Relaxed structures: Rh3Cu5

One point defect at a time was put into Rh3Cu5: Cu vacancy (site 1 of 3); Rh-on-Cu antisite (site 2 of 3); Rh-on-Cu antisite (site 3 of 3). The perfect cell has 32 atoms. Its lattice was held, and the atoms relaxed.

A neutral Cu vacancy (site 1 of 3) in Rh3Cu5 (R-3m), 32-atom cell, relaxed in r2SCAN:
{"group": "R-3m", "cell": {"a": 10.47, "c": 12.647}, "sites": [["Cu", "3b", 0, 0, 0.5], ["Cu", "9d", 0, 0.5, 0.5], ["Cu", "9e", 0, 0.5, 0], ["Cu", "18f", 0, 0.2478, 0], ["Cu", "18h", 0.0837, 0.1675, 0.6667], ["Rh", "18g", 0, 0.2504, 0.5], ["Rh", "18h", 0.082, 0.1639, 0.1652]]}

A neutral Cu vacancy (site 1 of 3) in Rh3Cu5 (R-3m), 32-atom cell, relaxed in PBEsol:
{"group": "R-3m", "cell": {"a": 10.419, "c": 12.597}, "sites": [["Cu", "3b", 0, 0, 0.5], ["Cu", "9d", 0, 0.5, 0.5], ["Cu", "9e", 0, 0.5, 0], ["Cu", "18f", 0, 0.2476, 0], ["Cu", "18h", 0.0838, 0.1675, 0.6667], ["Rh", "18g", 0, 0.2504, 0.5], ["Rh", "18h", 0.082, 0.164, 0.1654]]}

A neutral Rh-on-Cu antisite (site 2 of 3) in Rh3Cu5 (R-3m), 32-atom cell, relaxed in r2SCAN:
{"group": "R-3m", "cell": {"a": 10.47, "c": 12.647}, "sites": [["Cu", "3a", 0, 0, 0], ["Cu", "9d", 0, 0.5, 0.5], ["Cu", "9e", 0, 0.5, 0], ["Cu", "18f", 0, 0.2506, 0], ["Cu", "18h", 0.0839, 0.1678, 0.6682], ["Rh", "3b", 0, 0, 0.5], ["Rh", "18g", 0, 0.2503, 0.5], ["Rh", "18h", 0.0832, 0.1664, 0.166]]}

A neutral Rh-on-Cu antisite (site 2 of 3) in Rh3Cu5 (R-3m), 32-atom cell, relaxed in PBEsol:
{"group": "R-3m", "cell": {"a": 10.419, "c": 12.597}, "sites": [["Cu", "3a", 0, 0, 0], ["Cu", "9d", 0, 0.5, 0.5], ["Cu", "9e", 0, 0.5, 0], ["Cu", "18f", 0, 0.2506, 0], ["Cu", "18h", 0.0838, 0.1677, 0.6681], ["Rh", "3b", 0, 0, 0.5], ["Rh", "18g", 0, 0.2503, 0.5], ["Rh", "18h", 0.0832, 0.1664, 0.166]]}

A neutral Rh-on-Cu antisite (site 3 of 3) in Rh3Cu5 (R-3m), 32-atom cell, relaxed in r2SCAN:
{"group": "C2/m", "cell": {"a": 10.374, "b": 10.47, "c": 7.37, "beta": 90.75}, "sites": [["Cu", "2d", 0, 0.5, 0.5], ["Cu", "4e", 0.25, 0.25, 0], ["Cu", "4g", 0, 0.2498, 0], ["Cu", "4h", 0, 0.2527, 0.5], ["Cu", "4i", 0.2472, 0.5, 0.5006], ["Cu", "4i", 0.2498, 0.5, 0.0002], ["Cu", "8j", 0.1253, 0.3752, 0.2495], ["Cu", "8j", 0.1262, 0.1261, 0.2481], ["Rh", "2a", 0, 0, 0], ["Rh", "2b", 0, 0.5, 0], ["Rh", "2c", 0, 0, 0.5], ["Rh", "4f", 0.25, 0.25, 0.5], ["Rh", "8j", 0.1249, 0.3746, 0.7519], ["Rh", "8j", 0.1251, 0.1256, 0.7499]]}

A neutral Rh-on-Cu antisite (site 3 of 3) in Rh3Cu5 (R-3m), 32-atom cell, relaxed in PBEsol:
{"group": "C2/m", "cell": {"a": 10.33, "b": 10.419, "c": 7.336, "beta": 90.7}, "sites": [["Cu", "2d", 0, 0.5, 0.5], ["Cu", "4e", 0.25, 0.25, 0], ["Cu", "4g", 0, 0.2498, 0], ["Cu", "4h", 0, 0.2526, 0.5], ["Cu", "4i", 0.2474, 0.5, 0.5005], ["Cu", "4i", 0.2498, 0.5, 0.0003], ["Cu", "8j", 0.1253, 0.3752, 0.2495], ["Cu", "8j", 0.1262, 0.126, 0.2481], ["Rh", "2a", 0, 0, 0], ["Rh", "2b", 0, 0.5, 0], ["Rh", "2c", 0, 0, 0.5], ["Rh", "4f", 0.25, 0.25, 0.5], ["Rh", "8j", 0.1249, 0.3747, 0.7518], ["Rh", "8j", 0.125, 0.1257, 0.7498]]}
